Relaxed structures: Mo4S2Se5Te

Superlattices of Mo4S2Se5Te and Re4S2Se5Te were built with (0001) interfaces. Each has n planes of Mo and then n of Re, and n was varied. Each stands free: its atoms and lattice relaxed, so the two kinds of layer share one in-plane lattice. The two pure crystals are given unstrained, in the same structure.

Re2Mo2S2Se5Te (P3m1), 4 + 4 superlattice, unstable to distortion according to a learned potential, relaxed in PBE+D3(BJ) (GPAW):
{"group": "P3m1", "cell": {"a": 3.246, "c": 50.521}, "sites": [["Mo", "1a", 0, 0, 0.0637], ["Mo", "1a", 0, 0, 0.8109], ["Mo", "1c", "2/3", "1/3", 0.1919], ["Mo", "1c", "2/3", "1/3", 0.9373], ["Re", "1a", 0, 0, 0.3116], ["Re", "1a", 0, 0, 0.5618], ["Re", "1c", "2/3", "1/3", 0.4367], ["Re", "1c", "2/3", "1/3", 0.6904], ["S", "1c", "2/3", "1/3", 0.0938], ["S", "1c", "2/3", "1/3", 0.2829], ["S", "1c", "2/3", "1/3", 0.5905], ["S", "1c", "2/3", "1/3", 0.7808], ["Se", "1a", 0, 0, 0.2249], ["Se", "1a", 0, 0, 0.4031], ["Se", "1a", 0, 0, 0.4702], ["Se", "1a", 0, 0, 0.7229], ["Se", "1a", 0, 0, 0.9039], ["Se", "1a", 0, 0, 0.9707], ["Se", "1c", "2/3", "1/3", 0.0301], ["Se", "1c", "2/3", "1/3", 0.3464], ["Se", "1c", "2/3", "1/3", 0.5271], ["Se", "1c", "2/3", "1/3", 0.8445], ["Te", "1a", 0, 0, 0.1537], ["Te", "1a", 0, 0, 0.6503]]}
